Cubic Pb2SrInO6 from first principles

Pb2SrInO6 was modelled from Ba2SrIrO6 (Fm-3m) by replacing Ba by Pb, then replacing Ir by In.

Structure relaxed by PBEsol in the program VASP. Relaxed separately: the machine-learned potential SevenNet-l3i5.

Computing times, on virtual CPUs of a shared server
Method | k-points | One run
PBEsol (VASP) | 6×6×6 | 2.2 min on 1 CPU
r2SCAN (VASP) | 6×6×6 | 8.5 min on 1 CPU
SevenNet-l3i5 | n/a | under 1 s on 1 CPU
One run is the wall time to compute the 10-atom cell from scratch, at fixed geometry with those k-points, plus any analysis of its bands, orbitals and charges, which differs between methods.

A machine-learned potential finds that this structure, once disturbed, distorts and gains at least 519 meV per atom. The density of states is a broadened average over interpolated bands, and can be 20% or more from the value at the Fermi level itself.

The crystal is cubic (Fm-3m). Its primitive cell in fractional coordinates:
a, b, c = 6.087, 6.087, 6.087 Å; α, β, γ = 60°, 60°, 60°
O 0.7372 0.2628 0.2628
O 0.7372 0.2628 0.7372
O 0.2628 0.2628 0.7372
O 0.7372 0.7372 0.2628
O 0.2628 0.7372 0.2628
O 0.2628 0.7372 0.7372
Sr 0 0 0
Pb 0.75 0.75 0.75
Pb 0.25 0.25 0.25
In 0.5 0.5 0.5

Formation energy (eV/atom): PBEsol gives −0.880, SevenNet-l3i5 gives −0.871
Volume per atom (Å³): PBEsol gives 15.95, SevenNet-l3i5 gives 17.10
Density of states at E_F (states/eV per atom): PBEsol gives 1.03

It has no band gap in PBEsol, and the states at the Fermi level are mainly O p. Local-orbital revPBE in the program SIESTA disagrees on the density of states at E_F, giving 1.44 states/eV per atom.

At 0 K, SevenNet-l3i5 finds it unstable, with imaginary vibration at the zone centre (down to 210i cm⁻¹).